Crystal record: Al3NbC4 (Cmmm)

Al3NbC4 was modelled from Ta3NbC4 (Cmmm; itself made from TaC by substitution) by replacing Ta by Al.

VASP relaxed the cell in r2SCAN, with PBE PAW potentials (C, Al, Nb_sv), a 520 eV cutoff, Gaussian smearing of 0.1 eV. A copy was also relaxed with PBE (VASP) and the machine-learned potential PET-OMat-S.

Computing times, on virtual CPUs of a shared server
Method | k-points | One run
r2SCAN (VASP) | 7×7×12 | not given
r2SCAN (GPAW) | 7×7×12 | 88 s on 6 CPUs
PBE (VASP) | 7×7×12 | not given
r2SCAN+rVV10 (VASP) | 7×7×12 | not given
PET-OMat-S | n/a | under 1 s on 1 CPU
One run is the wall time to compute the 8-atom cell from scratch, at fixed geometry with those k-points, plus any analysis of its bands, orbitals and charges, which differs between methods.

The density of states is a broadened average over interpolated bands, and can be 20% or more from the value at the Fermi level itself. The formation energy's elemental references include diamond-cubic C.

Method | Formation energy (eV/atom) | Volume per atom (Å³) | Bulk modulus (GPa) | Density of states at E_F (states/eV per atom)
r2SCAN | 0.117 | 10.07 | n/a | 0.49
PBE | 0.199 | 10.20 | n/a | 0.52
PET-OMat-S | 0.237 | 10.24 | 211 | n/a

It has no band gap in r2SCAN, and the states at the Fermi level are mainly C p.

At 0 K, PET-OMat-S finds no imaginary vibration in a supercell of 64 atoms. In r2SCAN it is unstable against its elements.

The crystal is orthorhombic (Cmmm). Its primitive cell in POSCAR format:
Al3NbC4
1.0
3.0316 -4.3026 0
3.0316 4.3026 0
0 0 3.089
C Nb Al
4 1 3
Direct
0.7472 0.2528 0
0.2538 0.2538 0.5
0.7462 0.7462 0.5
0.2528 0.7472 0
0 0 0
0.5 0 0.5
0 0.5 0.5
0.5 0.5 0